Crystal record: Mg2Pb3S4Se (R-3m)

The starting structure is that of PbS (Fm-3m), with 1/5 of the S replaced by Se and 2/5 of the Pb replaced by Mg in one ordered arrangement.

Structure relaxed by HSE06 in our DFT code. Relaxed separately: r2SCAN (our DFT code) and the machine-learned potential PET-MAD-S 1.6.

Computing times, on virtual CPUs of a shared AMD EPYC server
Method | k-points | One run
HSE06 (our DFT code) | 7×7×7 | 51 s on 12 CPUs
HSE06 (VASP) | 4×4×4 | not given
r2SCAN (our DFT code) | 7×7×7 | 95 s on 1 CPU
LAK (VASP) | 7×7×7 | not given
HSEsol (our DFT code) | 4×4×4 | 98 s on 2 CPUs
PET-MAD-S 1.6 | n/a | under 1 s on 1 CPU
One run is the wall time to compute the 10-atom cell from scratch, at fixed geometry with those k-points, plus any analysis of its bands, orbitals and charges, which differs between methods. Semilocal runs correct the energies, forces and stresses of HSE06 (VASP) for a coarse k-mesh, and a single run's time leaves them out.

Spin-orbit coupling is left out of the properties listed below, though the crystal holds Pb. The formation energy's elemental references include the S8 molecule.

The crystal is trigonal (R-3m). Its primitive cell in JSON:
{"lattice_angstrom": [[2.0048, 3.4724, 0.0], [-2.0048, 3.4724, 0.0], [0.0, -2.3149, 16.7991]], "species": ["Mg", "Mg", "S", "S", "S", "S", "Se", "Pb", "Pb", "Pb"], "fractional": [[0.6025, 0.6025, 0.8074], [0.3975, 0.3975, 0.1926], [0.2965, 0.2965, 0.8895], [0.9085, 0.9085, 0.7254], [0.0915, 0.0915, 0.2746], [0.7035, 0.7035, 0.1105], [0.5, 0.5, 0.5], [0.0, 0.0, 0.0], [0.205, 0.205, 0.615], [0.795, 0.795, 0.385]]}

Property | HSE06 | r2SCAN | PET-MAD-S 1.6
Band gap (eV) | 0.88 | 0.68 | n/a
Formation energy (eV/atom) | −0.904 | −1.010 | −1.039
Volume per atom (Å³) | 23.39 | 23.49 | 23.48
Bulk modulus (GPa) | n/a | n/a | 61
Harmonic-mean electron mass (m_e) | n/a | 0.339 | n/a

In HSE06 the gap is indirect; the valence edge is mainly S p and Pb s. PBEsol in our DFT code disagrees on the band gap, giving 0.30 eV.

At 0 K, PBEsol in our DFT code finds no imaginary vibration at the zone centre.